Zr2NbBi (P4/mmm)

The starting structure is a calculated one from the Alexandria database (agm001150086).

r2SCAN: meta-GGA DFT (our DFT code), gave the structure
HSE06: hybrid DFT (our DFT code), at the r2SCAN geometry
PBEsol: plane-wave DFT (our DFT code), relaxed for itself
MACE-MPA-0: machine-learned potential, relaxed for itself

Computing times, on virtual CPUs of a shared AMD EPYC server
Method | k-points | One run
r2SCAN (our DFT code) | 11×11×6 | 39 s on 1 CPU
r2SCAN (VASP) | 11×11×6 | not given
PBEsol (our DFT code) | 11×11×6 | 28 s on 1 CPU
r2SCAN+SOC (our DFT code) | 11×11×6 | 61 s on 1 CPU
HLE17 (VASP) | 11×11×6 | not given
HSE06 (our DFT code) | 10×10×6 | 83 s on 6 CPUs
HSE03 (our DFT code) | 10×10×6 | 53 s on 6 CPUs
MACE-MPA-0 | n/a | under 1 s on 1 CPU
One run is the wall time to compute the 4-atom cell from scratch, at fixed geometry with those k-points, plus any analysis of its bands, orbitals and charges, which differs between methods.

The Fermi velocity is from interpolated bands, which at times puts it 10 to 20% too low. HSE06 tends to make a metal's bands too wide and its moments too large, so a GGA is often nearer to measurement. The density of states is a broadened average over interpolated bands, and can be 20% or more from the value at the Fermi level itself.

The crystal is tetragonal (P4/mmm). Its primitive cell in POSCAR format:
Zr2NbBi
1.0
3.7027 0 0
0 3.7027 0
0 0 6.4046
Zr Nb Bi
2 1 1
Direct
0 0 0.2406
0 0 0.7594
0.5 0.5 0
0.5 0.5 0.5

Property | r2SCAN | HSE06 | PBEsol | MACE-MPA-0
Formation energy (eV/atom) | −0.249 | n/a | −0.239 | −0.173
Volume per atom (Å³) | 21.95 | n/a | 21.23 | 22.23
Bulk modulus (GPa) | n/a | n/a | 120 | 82
Density of states at E_F (states/eV per atom) | 0.58 | 0.45 | 0.64 | n/a
Shear modulus (GPa) | n/a | n/a | 57 | 38
Debye temperature from elasticity (K) | n/a | n/a | 294 | 244
Highest phonon at Γ (cm⁻¹) | n/a | n/a | 207 | 135
Mean Fermi velocity (10⁵ m/s) | 4.4 | 5.4 | 4.2 | n/a

It has no band gap in r2SCAN, and the states at the Fermi level are mainly Zr d and Nb d. It has none in HSE06 or HSE03 either.

At 0 K, PBEsol finds no imaginary vibration at the zone centre.